Computed properties of YLuLa6O2 (P4/mmm)

This crystal was built from GdLa3O (Pm-3m) by replacing Gd by Lu, then making a 1 + 1 superlattice of Lu and Y (110) planes (on the ordered crystal's own axes).

Method
We optimised the atoms and lattice with plane-wave r2SCAN in our DFT code, keeping the symmetry. For comparison we relaxed it with the hybrid HSE06 (our DFT code), PBEsol (our DFT code) and the machine-learned potential SevenNet-l3i5.

Computing times, on virtual CPUs of a shared AMD EPYC server
Method | k-points | One run
r2SCAN (our DFT code) | 7×5×5 | 68 s on 1 CPU
r2SCAN (VASP) | 7×5×5 | not given
PBEsol (our DFT code) | 7×5×5 | 40 s on 1 CPU
TASK (VASP) | 7×5×5 | not given
r2SCAN+D3(BJ)-ATM (our DFT code) | 7×5×5 | 46 s on 1 CPU
HSE06 (our DFT code) | 7×5×5 | 48 s on 8 CPUs
SevenNet-l3i5 | n/a | under 1 s on 1 CPU
One run is the wall time to compute the 10-atom cell from scratch, at fixed geometry with those k-points, plus any analysis of its bands, orbitals and charges, which differs between methods.

HSE06 tends to make a metal's bands too wide and its moments too large, so a GGA is often nearer to measurement. The density of states is a broadened average over interpolated bands, and can be 20% or more from the value at the Fermi level itself. The k-mesh alone can make changes of about 3% in the density of states, so its trend here is hardly resolved.

Structure
The crystal is tetragonal (P4/mmm). Its primitive cell in POSCAR format:
YLuLa6O2
1.0
5.1714 0 0
0 7.326 0
0 0 7.326
O La Y Lu
2 6 1 1
Direct
0.5 0.5 0
0.5 0 0.5
0.5 0.2516 0.2516
0.5 0.7484 0.7484
0.5 0.7484 0.2516
0.5 0.2516 0.7484
0 0.5 0
0 0 0.5
0 0 0
0 0.5 0.5

Stability
At 0 K, SevenNet-l3i5 finds no imaginary vibration in a supercell of 80 atoms.

Properties
Property | r2SCAN | HSE06 | PBEsol | SevenNet-l3i5
Formation energy (eV/atom) | −1.235 | −1.158 | −1.183 | −1.114
Volume per atom (Å³) | 27.76 | 27.90 | 26.24 | 27.77
Bulk modulus (GPa) | n/a | n/a | n/a | 54
Density of states within 0.4 eV of E_F (states/eV per atom) | 0.90 | 0.74 | 0.95 | n/a

It has no band gap in r2SCAN. It has none in HSE06 either.